Crystal record: OsFeNi2B4 (Pm)

This crystal was built from OsFe3B4 (Pm; itself made from FeB by substitution) by replacing 66.7% of the Fe by Ni in an ordered pattern.

PBE: plane-wave DFT (VASP), gave the structure
PET-OMat-S: machine-learned potential, relaxed for itself
MS2: meta-GGA DFT (VASP), at the PBE geometry

Computing times, on virtual CPUs of a shared server
Method | k-points | One run
PBE (VASP) | 10×13×7 | 84 s on 4 CPUs
MS2 (VASP) | 10×13×7 | 6.5 min on 6 CPUs
PET-OMat-S | n/a | 1.8 s on 1 CPU
One run is the wall time to compute the 8-atom cell from scratch, at fixed geometry with those k-points, plus any analysis of its bands, orbitals and charges, which differs between methods.

The density of states is a broadened average over interpolated bands, and can be 20% or more from the value at the Fermi level itself. The properties listed below are for a state with no moment on Fe or Ni.

The crystal is monoclinic (Pm). Its primitive cell in extended XYZ format, in Å:
8
Lattice="4.0102 0 -0.0392 0 3.0823 0 -0.0596 0 5.5281" pbc="T T T"
B 3.499 1.541 0.063
B 0.433 0 5.308
B 1.498 0 2.65
B 2.434 1.541 2.993
Ni 1.506 1.541 0.871
Ni 0.454 1.541 3.794
Fe 2.463 0 4.533
Os 3.516 0 1.744

At 0 K, PET-OMat-S finds no imaginary vibration in a supercell of 32 atoms.

Property | PBE | PET-OMat-S | MS2
Formation energy (eV/atom) | −0.225 | −0.199 | n/a
Volume per atom (Å³) | 8.54 | 8.55 | n/a
Bulk modulus (GPa) | n/a | 272 | n/a
Density of states within 0.4 eV of E_F (states/eV per atom) | 0.43 | n/a | 0.38

It has no band gap in PBE, and the states at the Fermi level are mainly Fe d, Os d and Ni d. LDA in the program GPAW has no result, as it didn't converge within the allowed steps.